MgTaHg6 (P-6m2)

MgTaHg6 was modelled from MgTiHg6 (P-6m2; itself made from ScCd3 by substitution) by replacing Ti by Ta.

How was it computed?
Quantum ESPRESSO relaxed the cell in PBE, with GBRV 1.5 ultrasoft PBE pseudopotentials, cutoffs of 50 Ry for the orbitals and 400 Ry for the density, and Gaussian smearing of 0.1 eV. A copy was also relaxed with the machine-learned potential PET-OMat-S.

Computing times, on virtual CPUs of a shared server
Method | k-points | One run
PBE (Quantum ESPRESSO) | 7×7×8 | 2 min on 8 CPUs
r2SCAN (VASP) | 7×7×8 | not given
PET-OMat-S | n/a | under 1 s on 1 CPU
One run is the wall time to compute the 8-atom cell from scratch, at fixed geometry with those k-points, plus any analysis of its bands, orbitals and charges, which differs between methods.

A machine-learned potential finds that this structure, once disturbed, distorts and gains at least 17 meV per atom. The density of states is a broadened average over interpolated bands, and can be 20% or more from the value at the Fermi level itself.

Where are the atoms?
data_MgTaHg6
_symmetry_space_group_name_H-M 'P-6m2'
_symmetry_Int_Tables_number 187
_cell_length_a 6.395
_cell_length_b 6.395
_cell_length_c 4.851
_cell_angle_alpha 90
_cell_angle_beta 90
_cell_angle_gamma 120
loop_
_atom_site_label
_atom_site_fract_x
_atom_site_fract_y
_atom_site_fract_z
Mg1 0 0 0.5
Ta1 0.6667 0.3333 0
Hg1 0.1624 0.3248 0
Hg2 0.5066 0.0132 0.5

What does the calculation predict?
Formation energy (eV/atom): PBE gives 0.243, PET-OMat-S gives 0.249
Volume per atom (Å³): PBE gives 21.48, PET-OMat-S gives 21.56
Bulk modulus (GPa): PET-OMat-S gives 65
Density of states at E_F (states/eV per atom): PBE gives 0.47

It has no band gap in PBE.

What is known of its stability?
At 0 K, PET-OMat-S finds it unstable, with imaginary vibration at the zone centre (down to 30i cm⁻¹). In PBE it is unstable against its elements.